Relaxed structures: ZrNbCN

In strained ZrNbCN, one C atom in 8 was replaced by B or P. All runs used one cell of 32 atoms, in which the atoms and the lattice normal to the strained plane relaxed.

ZrNbCN (P4/mmm), under +3.6% of biaxial strain in the (001) plane (on the ordered crystal's own axes), relaxed in PBEsol (Quantum ESPRESSO):
{"group": "P4/mmm", "cell": {"a": 3.29, "c": 4.471}, "sites": [["C", "1d", 0.5, 0.5, 0.5], ["N", "1a", 0, 0, 0], ["Nb", "1b", 0, 0, 0.5], ["Zr", "1c", 0.5, 0.5, 0]]}

B substituting for C in ZrNbCN (P4/mmm), under +3.6% of biaxial strain in the (001) plane (on the ordered crystal's own axes), 1 in 8, relaxed in PBEsol (Quantum ESPRESSO):
{"group": "I4/mmm", "cell": {"a": 9.306, "c": 8.96}, "sites": [["B", "2a", 0, 0, 0], ["C", "2b", 0, 0, 0.5], ["C", "4c", 0, 0.5, 0], ["C", "8h", 0.2495, 0.2495, 0.5], ["N", "16n", 0, 0.2507, 0.2505], ["Nb", "8i", 0, 0.2502, 0], ["Nb", "8j", 0, 0.2525, 0.5], ["Zr", "4d", 0, 0.5, 0.25], ["Zr", "4e", 0, 0, 0.2541], ["Zr", "8f", 0.25, 0.25, 0.25]]}

P substituting for C in ZrNbCN (P4/mmm), under +3.6% of biaxial strain in the (001) plane (on the ordered crystal's own axes), 1 in 8, relaxed in PBEsol (Quantum ESPRESSO):
{"group": "I4/mmm", "cell": {"a": 9.306, "c": 9.086}, "sites": [["C", "2b", 0, 0, 0.5], ["C", "4c", 0, 0.5, 0], ["C", "8h", 0.2497, 0.2497, 0.5], ["N", "16n", 0, 0.2514, 0.2512], ["Nb", "8i", 0, 0.2719, 0], ["Nb", "8j", 0, 0.2466, 0.5], ["P", "2a", 0, 0, 0], ["Zr", "4d", 0, 0.5, 0.25], ["Zr", "4e", 0, 0, 0.2654], ["Zr", "8f", 0.25, 0.25, 0.25]]}
